Tetragonal Sr2SeF2 from first principles

Sr2SeF2 was modelled from Ba2SeF2 (I4/mmm) by replacing Ba by Sr.

How was it computed?
VASP relaxed the cell in r2SCAN, with PBE PAW potentials (F, Se, Sr_sv), a 520 eV cutoff, Gaussian smearing of 0.02 eV. A copy was also relaxed with the hybrid HSE06 (VASP).

Computing times, on virtual CPUs of a shared AMD EPYC server
Method | k-points | One run
r2SCAN (VASP) | 6×6×6 | not given
HLE17 (VASP) | 6×6×6 | not given
GLLB-SC (GPAW) | 6×6×6 | 2.3 min on 2 CPUs
HSE06 (VASP) | 4×4×4 | not given
ωB97X (VASP) | 4×4×4 | not given
One run is the wall time to compute the 5-atom cell from scratch, at fixed geometry with those k-points, plus any analysis of its bands, orbitals and charges, which differs between methods. Semilocal runs correct the energies, forces and stresses of HSE06 (VASP) and ωB97X (VASP) for a coarse k-mesh, and a single run's time leaves them out.

For the thermal conductivity, force constants were fitted to randomly displaced supercells, with k-meshes of their own, for the phonons' Boltzmann equation with three-phonon, four-phonon and isotope scattering. The crystal is perfect, ordered and at its 0 K volume, and conduction and scattering by electrons are left out. With r2SCAN or PBEsol, half of about 90 measured crystals came within a fifth and nine in ten within a factor of 2, not counting the softest and most anharmonic, for which no value is given. Where no program gave Born charges under r2SCAN, PBEsol's were used, which in eleven tests changed a value by up to 4%. A learned potential lacks long-range dipole forces, and is typically 10 to 25% from DFT. The HSE06 k-mesh is coarse, which can put its gap about 0.05 eV off.

Where are the atoms?
{"space_group": "I4/mmm (No. 139)", "abc_angstrom": [3.99, 3.99, 12.984], "angles": [90, 90, 90], "sites": [["F", "4d", 0, 0.5, 0.25], ["Se", "2a", 0, 0, 0], ["Sr", "4e", 0, 0, 0.3613]]}

What does the calculation predict?
Method | Band gap (eV) | Formation energy (eV/atom) | Volume per atom (Å³) | Mean lattice thermal conductivity at 300 K (W/(m K))
r2SCAN | 3.58 | −3.456 | 20.67 | 5.44
HSE06 | 4.06 | −3.296 | 20.80 | n/a

In r2SCAN the gap is indirect; the valence edge is mainly Se p; the conduction edge is mainly Sr d. ωB97X typically makes a semiconductor's gap 4.2 eV too wide. The hybrid ωB97X in the program VASP disagrees on the band gap, giving 8.46 eV. GLLB-SC in the program GPAW disagrees on the band gap, giving 5.73 eV.

What is known of its stability?
At 0 K, r2SCAN finds no imaginary vibration at the zone centre.